Relaxed structures: In2GaAlAs4

Films of In2GaAlAs4 with (010) faces were cut to different thicknesses. Each has the bulk's composition, and bare surfaces. Indices refer to the conventional cell of the ordered crystal (Cm). The in-plane lattice was held at the bulk's, and all atoms relaxed.

In2GaAlAs4 (Cm), relaxed in PBE (VASP):
{"group": "Cm", "cell": {"a": 13.956, "b": 4.208, "c": 7.312, "beta": 99.89}, "sites": [["Al", "2a", 0.4974, 0.5, 0.9952], ["As", "2a", 0.1782, 0, 0.0432], ["As", "2a", 0.1962, 0.5, 0.5793], ["As", "2a", 0.4343, 0, 0.8276], ["As", "2a", 0.4415, 0.5, 0.2986], ["Ga", "2a", 0.2523, 0, 0.7554], ["In", "2a", 0.0023, 0.5, 0.5064], ["In", "2a", 0.2479, 0.5, 0.2444]]}

The (010) surface of In2GaAlAs4 (Cm), 4.2 Å film, relaxed in PBE (VASP):
16
Lattice="7.3124 0 0 -2.3975 13.7489 0 0 0 15.1042" pbc="T T F"
As 3.586 2.528 6.109
As 0.938 6.03 6.158
As 3.618 12.627 6.326
As -1.474 9.239 6.376
In 1.379 3.597 7.118
In 3.876 0.156 7.26
Al -1.042 6.976 7.271
Ga 3.894 10.406 7.375
Ga 5.092 3.531 7.729
Al 0.156 0.101 7.833
In 2.677 7.031 7.844
In 0.18 10.471 7.986
As -0.275 2.364 8.728
As 4.817 5.753 8.779
As -0.261 12.905 8.946
As 2.387 9.402 8.995

The (010) surface of In2GaAlAs4 (Cm), 6.3 Å film, relaxed in PBE (VASP):
24
Lattice="7.3124 0 0 -2.3975 13.7489 0 0 0 17.2085" pbc="T T F"
As 1.076 6.134 6.192
As -1.286 9.333 6.224
As 3.796 2.732 6.291
As 3.898 12.808 6.332
In 3.926 0.142 6.839
In 1.333 3.575 6.826
Ga 3.94 10.42 6.934
Al -1.092 6.991 6.953
As -0.269 2.342 8.604
Ga 4.684 3.28 8.604
As 4.769 5.84 8.604
In 2.193 6.744 8.604
As 2.383 9.422 8.604
In -0.222 10.14 8.604
As -0.195 12.832 8.604
Al 4.716 13.554 8.604
Al -1.092 6.991 10.255
Ga 3.94 10.42 10.274
In 3.926 0.142 10.369
In 1.333 3.575 10.382
As 3.796 2.732 10.917
As 3.898 12.808 10.877
As 1.076 6.134 11.017
As -1.286 9.333 10.985

The (010) surface of In2GaAlAs4 (Cm), 8.4 Å film, relaxed in PBE (VASP):
32
Lattice="7.3124 0 0 -2.3975 13.7489 0 0 0 19.3127" pbc="T T F"
As 1.099 6.143 6.158
As -1.314 9.329 6.218
As 3.812 2.734 6.254
As 3.857 12.794 6.311
In 1.405 3.621 6.927
In 3.947 0.181 6.966
Al -1.008 7.033 7.061
Ga 3.963 10.448 7.064
In 2.351 6.811 8.438
Ga 4.802 3.366 8.457
In -0.135 10.199 8.469
Al 4.759 13.614 8.48
As -0.205 2.376 8.616
As 4.877 5.884 8.698
As 2.439 9.469 8.726
As -0.184 12.866 8.65
As 3.638 2.594 10.587
As 3.678 12.758 10.615
As 1.015 5.992 10.662
As -1.404 9.25 10.696
In 1.064 3.324 10.843
Al 5.958 6.739 10.832
Ga 3.603 10.24 10.855
In 1.152 13.685 10.875
Ga 5.162 3.573 12.249
Al 0.191 0.159 12.252
In 2.748 7.056 12.346
In 0.206 10.496 12.385
As 5.056 5.919 13.002
As -0.116 2.454 13.094
As 2.613 9.608 13.059
As -0.1 13.017 13.155

The (010) surface of In2GaAlAs4 (Cm), 10.5 Å film, relaxed in PBE (VASP):
40
Lattice="7.3124 0 0 -2.3975 13.7489 0 0 0 21.4169" pbc="T T F"
As 1.12 6.166 6.17
As -1.272 9.345 6.208
As 3.844 2.778 6.316
As 3.921 12.828 6.354
In 3.997 0.212 6.928
In 1.412 3.642 6.905
Al -1.001 7.043 7.033
Ga 4.006 10.462 7.025
In 2.335 6.815 8.49
In -0.117 10.205 8.487
As -0.212 2.381 8.569
Ga 4.793 3.372 8.559
As -0.155 12.871 8.565
Al 4.792 13.624 8.553
As 4.862 5.892 8.651
As 2.454 9.475 8.654
As 3.685 2.629 10.708
In 1.091 3.342 10.708
As 1.028 6.021 10.708
Al 5.967 6.786 10.708
As -1.352 9.288 10.708
Ga 3.654 10.272 10.708
As 3.765 12.792 10.708
In 1.224 13.691 10.708
As -0.212 2.381 12.848
As 4.862 5.892 12.766
As 2.454 9.475 12.763
Ga 4.793 3.372 12.858
In 2.335 6.815 12.927
In -0.117 10.205 12.93
As -0.155 12.871 12.852
Al 4.792 13.624 12.864
Al -1.001 7.043 14.383
Ga 4.006 10.462 14.392
In 3.997 0.212 14.489
In 1.412 3.642 14.512
As 3.844 2.778 15.101
As 3.921 12.828 15.063
As 1.12 6.166 15.246
As -1.272 9.345 15.209
